Relaxed structures: BiInSb2S6

In BiInSb2S6, every In atom was replaced by Al, Sc or Ga. Each began in the structure of BiInSb2S6, and the atoms and the lattice relaxed within its symmetry.

BiInSb2S6 (R3m), relaxed in r2SCAN+D3(BJ)-ATM (our DFT code):
{"group": "R3m", "cell": {"a": 3.904, "c": 55.506}, "sites": [["Bi", "3a", 0, 0, 0.7999], ["In", "3a", 0, 0, 0.6989], ["S", "3a", 0, 0, 0.0014], ["S", "3a", 0, 0, 0.1064], ["S", "3a", 0, 0, 0.3868], ["S", "3a", 0, 0, 0.5012], ["S", "3a", 0, 0, 0.6106], ["S", "3a", 0, 0, 0.8923], ["Sb", "3a", 0, 0, 0.2001], ["Sb", "3a", 0, 0, 0.3024]]}

BiInSb2S6 (R3m), relaxed in HSE06+D3(BJ) (our DFT code):
{"group": "R3m", "cell": {"a": 3.86, "c": 53.552}, "sites": [["Bi", "3a", 0, 0, 0.7992], ["In", "3a", 0, 0, 0.6996], ["S", "3a", 0, 0, 0.0013], ["S", "3a", 0, 0, 0.1049], ["S", "3a", 0, 0, 0.3881], ["S", "3a", 0, 0, 0.5013], ["S", "3a", 0, 0, 0.6092], ["S", "3a", 0, 0, 0.8938], ["Sb", "3a", 0, 0, 0.2009], ["Sb", "3a", 0, 0, 0.3017]]}

BiInSb2S6 (R3m), relaxed in LDA (SIESTA):
{"group": "R3m", "cell": {"a": 3.895, "c": 51.91}, "sites": [["Bi", "3a", 0, 0, 0.7984], ["In", "3a", 0, 0, 0.7004], ["S", "3a", 0, 0, 0.0014], ["S", "3a", 0, 0, 0.1023], ["S", "3a", 0, 0, 0.3901], ["S", "3a", 0, 0, 0.5016], ["S", "3a", 0, 0, 0.6064], ["S", "3a", 0, 0, 0.8968], ["Sb", "3a", 0, 0, 0.202], ["Sb", "3a", 0, 0, 0.3007]]}

BiAlSb2S6 (R3m), relaxed in rVV10 (our DFT code):
{"group": "R3m", "cell": {"a": 3.875, "c": 55.218}, "sites": [["Al", "3a", 0, 0, 0.6999], ["Bi", "3a", 0, 0, 0.7977], ["S", "3a", 0, 0, 0.0051], ["S", "3a", 0, 0, 0.1028], ["S", "3a", 0, 0, 0.3847], ["S", "3a", 0, 0, 0.5005], ["S", "3a", 0, 0, 0.6104], ["S", "3a", 0, 0, 0.8944], ["Sb", "3a", 0, 0, 0.2008], ["Sb", "3a", 0, 0, 0.3036]]}

BiAlSb2S6 (R3m), relaxed in r2SCAN+D3(BJ)-ATM (our DFT code):
{"group": "R3m", "cell": {"a": 3.805, "c": 55.738}, "sites": [["Al", "3a", 0, 0, 0.6989], ["Bi", "3a", 0, 0, 0.7987], ["S", "3a", 0, 0, 0.0047], ["S", "3a", 0, 0, 0.1044], ["S", "3a", 0, 0, 0.3834], ["S", "3a", 0, 0, 0.5007], ["S", "3a", 0, 0, 0.612], ["S", "3a", 0, 0, 0.893], ["Sb", "3a", 0, 0, 0.2], ["Sb", "3a", 0, 0, 0.3044]]}

BiAlSb2S6 (R3m), relaxed in HSE06+D3(BJ) (our DFT code):
{"group": "R3m", "cell": {"a": 3.76, "c": 53.801}, "sites": [["Al", "3a", 0, 0, 0.3007], ["Bi", "3a", 0, 0, 0.202], ["S", "3a", 0, 0, 0.1054], ["S", "3a", 0, 0, 0.3894], ["S", "3a", 0, 0, 0.4991], ["S", "3a", 0, 0, 0.6155], ["S", "3a", 0, 0, 0.8972], ["S", "3a", 0, 0, 0.9953], ["Sb", "3a", 0, 0, 0.6962], ["Sb", "3a", 0, 0, 0.7992]]}

BiAlSb2S6 (R3m), relaxed in LDA (SIESTA):
{"group": "R3m", "cell": {"a": 3.796, "c": 52.455}, "sites": [["Al", "3a", 0, 0, 0.6998], ["Bi", "3a", 0, 0, 0.7974], ["S", "3a", 0, 0, 0.0049], ["S", "3a", 0, 0, 0.1007], ["S", "3a", 0, 0, 0.386], ["S", "3a", 0, 0, 0.5012], ["S", "3a", 0, 0, 0.6079], ["S", "3a", 0, 0, 0.8973], ["Sb", "3a", 0, 0, 0.2019], ["Sb", "3a", 0, 0, 0.3028]]}

BiScSb2S6 (R3m), relaxed in rVV10 (our DFT code):
{"group": "R3m", "cell": {"a": 3.937, "c": 55.284}, "sites": [["Bi", "3a", 0, 0, 0.7988], ["S", "3a", 0, 0, 0.0034], ["S", "3a", 0, 0, 0.1045], ["S", "3a", 0, 0, 0.3865], ["S", "3a", 0, 0, 0.5012], ["S", "3a", 0, 0, 0.6093], ["S", "3a", 0, 0, 0.8941], ["Sb", "3a", 0, 0, 0.201], ["Sb", "3a", 0, 0, 0.3017], ["Sc", "3a", 0, 0, 0.6994]]}

BiScSb2S6 (R3m), relaxed in r2SCAN+D3(BJ)-ATM (our DFT code):
{"group": "R3m", "cell": {"a": 3.875, "c": 55.725}, "sites": [["Bi", "3a", 0, 0, 0.7996], ["S", "3a", 0, 0, 0.003], ["S", "3a", 0, 0, 0.106], ["S", "3a", 0, 0, 0.3858], ["S", "3a", 0, 0, 0.5012], ["S", "3a", 0, 0, 0.6108], ["S", "3a", 0, 0, 0.8924], ["Sb", "3a", 0, 0, 0.2], ["Sb", "3a", 0, 0, 0.3026], ["Sc", "3a", 0, 0, 0.6988]]}

BiScSb2S6 (R3m), relaxed in HSE06+D3(BJ) (our DFT code):
{"group": "R3m", "cell": {"a": 3.827, "c": 53.853}, "sites": [["Bi", "3a", 0, 0, 0.2011], ["S", "3a", 0, 0, 0.106], ["S", "3a", 0, 0, 0.3907], ["S", "3a", 0, 0, 0.4986], ["S", "3a", 0, 0, 0.6128], ["S", "3a", 0, 0, 0.8954], ["S", "3a", 0, 0, 0.9971], ["Sb", "3a", 0, 0, 0.6982], ["Sb", "3a", 0, 0, 0.7992], ["Sc", "3a", 0, 0, 0.3007]]}

BiScSb2S6 (R3m), relaxed in LDA (SIESTA):
{"group": "R3m", "cell": {"a": 3.841, "c": 52.838}, "sites": [["Bi", "3a", 0, 0, 0.2013], ["S", "3a", 0, 0, 0.1032], ["S", "3a", 0, 0, 0.3931], ["S", "3a", 0, 0, 0.4981], ["S", "3a", 0, 0, 0.6126], ["S", "3a", 0, 0, 0.8973], ["S", "3a", 0, 0, 0.9967], ["Sb", "3a", 0, 0, 0.699], ["Sb", "3a", 0, 0, 0.7981], ["Sc", "3a", 0, 0, 0.3006]]}

BiGaSb2S6 (R3m), unstable to distortion according to a learned potential, relaxed in rVV10 (our DFT code):
{"group": "R3m", "cell": {"a": 3.911, "c": 54.64}, "sites": [["Bi", "3a", 0, 0, 0.2024], ["Ga", "3a", 0, 0, 0.2996], ["S", "3a", 0, 0, 0.1055], ["S", "3a", 0, 0, 0.3897], ["S", "3a", 0, 0, 0.4997], ["S", "3a", 0, 0, 0.6138], ["S", "3a", 0, 0, 0.8974], ["S", "3a", 0, 0, 0.9965], ["Sb", "3a", 0, 0, 0.6964], ["Sb", "3a", 0, 0, 0.7991]]}

BiGaSb2S6 (R3m), unstable to distortion according to a learned potential, relaxed in r2SCAN+D3(BJ)-ATM (our DFT code):
{"group": "R3m", "cell": {"a": 3.829, "c": 55.364}, "sites": [["Bi", "3a", 0, 0, 0.7987], ["Ga", "3a", 0, 0, 0.699], ["S", "3a", 0, 0, 0.0034], ["S", "3a", 0, 0, 0.1044], ["S", "3a", 0, 0, 0.3841], ["S", "3a", 0, 0, 0.5006], ["S", "3a", 0, 0, 0.612], ["S", "3a", 0, 0, 0.893], ["Sb", "3a", 0, 0, 0.2002], ["Sb", "3a", 0, 0, 0.3046]]}

BiGaSb2S6 (R3m), unstable to distortion according to a learned potential, relaxed in HSE06+D3(BJ) (our DFT code):
{"group": "R3m", "cell": {"a": 3.784, "c": 53.485}, "sites": [["Bi", "3a", 0, 0, 0.798], ["Ga", "3a", 0, 0, 0.6996], ["S", "3a", 0, 0, 0.0035], ["S", "3a", 0, 0, 0.1029], ["S", "3a", 0, 0, 0.3852], ["S", "3a", 0, 0, 0.5007], ["S", "3a", 0, 0, 0.6107], ["S", "3a", 0, 0, 0.8945], ["Sb", "3a", 0, 0, 0.2009], ["Sb", "3a", 0, 0, 0.3039]]}

BiGaSb2S6 (R3m), unstable to distortion according to a learned potential, relaxed in LDA (SIESTA):
{"group": "R3m", "cell": {"a": 3.824, "c": 51.714}, "sites": [["Bi", "3a", 0, 0, 0.7969], ["Ga", "3a", 0, 0, 0.7006], ["S", "3a", 0, 0, 0.0038], ["S", "3a", 0, 0, 0.0999], ["S", "3a", 0, 0, 0.3874], ["S", "3a", 0, 0, 0.5008], ["S", "3a", 0, 0, 0.608], ["S", "3a", 0, 0, 0.8975], ["Sb", "3a", 0, 0, 0.2019], ["Sb", "3a", 0, 0, 0.3031]]}

BiGaSb2S6 (R3m), held on the lattice of BiInSb2S6, relaxed in r2SCAN+D3(BJ) (our DFT code):
{"group": "R3m", "cell": {"a": 3.901, "c": 55.158}, "sites": [["Bi", "3a", 0, 0, 0.7989], ["Ga", "3a", 0, 0, 0.699], ["S", "3a", 0, 0, 0.0033], ["S", "3a", 0, 0, 0.105], ["S", "3a", 0, 0, 0.3835], ["S", "3a", 0, 0, 0.5004], ["S", "3a", 0, 0, 0.6129], ["S", "3a", 0, 0, 0.8922], ["Sb", "3a", 0, 0, 0.1998], ["Sb", "3a", 0, 0, 0.3049]]}

BiGaSb2S6 (R3m), held on the lattice of BiInSb2S6, relaxed in rVV10 (our DFT code):
{"group": "R3m", "cell": {"a": 3.98, "c": 54.77}, "sites": [["Bi", "3a", 0, 0, 0.798], ["Ga", "3a", 0, 0, 0.7002], ["S", "3a", 0, 0, 0.0032], ["S", "3a", 0, 0, 0.1036], ["S", "3a", 0, 0, 0.3855], ["S", "3a", 0, 0, 0.5002], ["S", "3a", 0, 0, 0.6112], ["S", "3a", 0, 0, 0.8936], ["Sb", "3a", 0, 0, 0.2006], ["Sb", "3a", 0, 0, 0.3038]]}

BiGaSb2S6 (R3m), held on the lattice of BiInSb2S6, relaxed in r2SCAN+D3(BJ)-ATM (our DFT code):
{"group": "R3m", "cell": {"a": 3.904, "c": 55.501}, "sites": [["Bi", "3a", 0, 0, 0.7991], ["Ga", "3a", 0, 0, 0.6988], ["S", "3a", 0, 0, 0.0032], ["S", "3a", 0, 0, 0.1055], ["S", "3a", 0, 0, 0.3832], ["S", "3a", 0, 0, 0.5004], ["S", "3a", 0, 0, 0.6133], ["S", "3a", 0, 0, 0.8918], ["Sb", "3a", 0, 0, 0.1996], ["Sb", "3a", 0, 0, 0.3051]]}

BiGaSb2S6 (R3m), held on the lattice of BiInSb2S6, relaxed in HSE06+D3(BJ) (our DFT code):
{"group": "R3m", "cell": {"a": 3.86, "c": 53.557}, "sites": [["Bi", "3a", 0, 0, 0.7985], ["Ga", "3a", 0, 0, 0.6993], ["S", "3a", 0, 0, 0.0032], ["S", "3a", 0, 0, 0.104], ["S", "3a", 0, 0, 0.3843], ["S", "3a", 0, 0, 0.5007], ["S", "3a", 0, 0, 0.6117], ["S", "3a", 0, 0, 0.8936], ["Sb", "3a", 0, 0, 0.2006], ["Sb", "3a", 0, 0, 0.3042]]}

BiGaSb2S6 (R3m), held on the lattice of BiInSb2S6, relaxed in LDA (SIESTA):
{"group": "R3m", "cell": {"a": 3.895, "c": 51.915}, "sites": [["Bi", "3a", 0, 0, 0.7975], ["Ga", "3a", 0, 0, 0.7002], ["S", "3a", 0, 0, 0.0034], ["S", "3a", 0, 0, 0.1011], ["S", "3a", 0, 0, 0.3865], ["S", "3a", 0, 0, 0.5008], ["S", "3a", 0, 0, 0.6089], ["S", "3a", 0, 0, 0.8966], ["Sb", "3a", 0, 0, 0.2017], ["Sb", "3a", 0, 0, 0.3033]]}
